Crystal record: Hf3Ru3As2P (P-6)

The starting structure is that of HfRuAs (P-62m), with 1/3 of the As replaced by P in one ordered arrangement.

How was it computed?
We optimised the atoms and lattice with plane-wave PBEsol in GPAW, keeping the symmetry. For comparison we relaxed it with the machine-learned potential PET-MAD-S 1.6.

Computing times, on virtual CPUs of a shared server
Method | k-points | One run
PBEsol (GPAW) | 6×6×8 | 3 min on 4 CPUs
PET-MAD-S 1.6 | n/a | under 1 s on 1 CPU
One run is the wall time to compute the 9-atom cell from scratch, at fixed geometry with those k-points, plus any analysis of its bands, orbitals and charges, which differs between methods.

The density of states is a broadened average over interpolated bands, and can be 20% or more from the value at the Fermi level itself. The formation energy's elemental references include orthorhombic P. The k-mesh alone can make changes of about 3% in the density of states, so its trend here is hardly resolved.

Where are the atoms?
data_Hf3Ru3As2P
_symmetry_space_group_name_H-M 'P-6'
_symmetry_Int_Tables_number 174
_cell_length_a 6.455
_cell_length_b 6.455
_cell_length_c 3.864
_cell_angle_alpha 90
_cell_angle_beta 90
_cell_angle_gamma 120
loop_
_atom_site_label
_atom_site_fract_x
_atom_site_fract_y
_atom_site_fract_z
P1 0 0 0
As1 0.3333 0.6667 0
As2 0.6667 0.3333 0.5
Ru1 0.4121 0.0899 0
Hf1 0.2394 0.322 0.5

What does the calculation predict?
Method | Formation energy (eV/atom) | Volume per atom (Å³) | Bulk modulus (GPa) | Density of states at E_F (states/eV per atom)
PBEsol | −0.928 | 15.49 | n/a | 0.56
PET-MAD-S 1.6 | −0.950 | 15.67 | 183 | n/a

It has no band gap in PBEsol, and the states at the Fermi level are mainly Ru d and Hf d.

What is known of its stability?
At 0 K, PET-MAD-S 1.6 finds no imaginary vibration in a supercell of 72 atoms.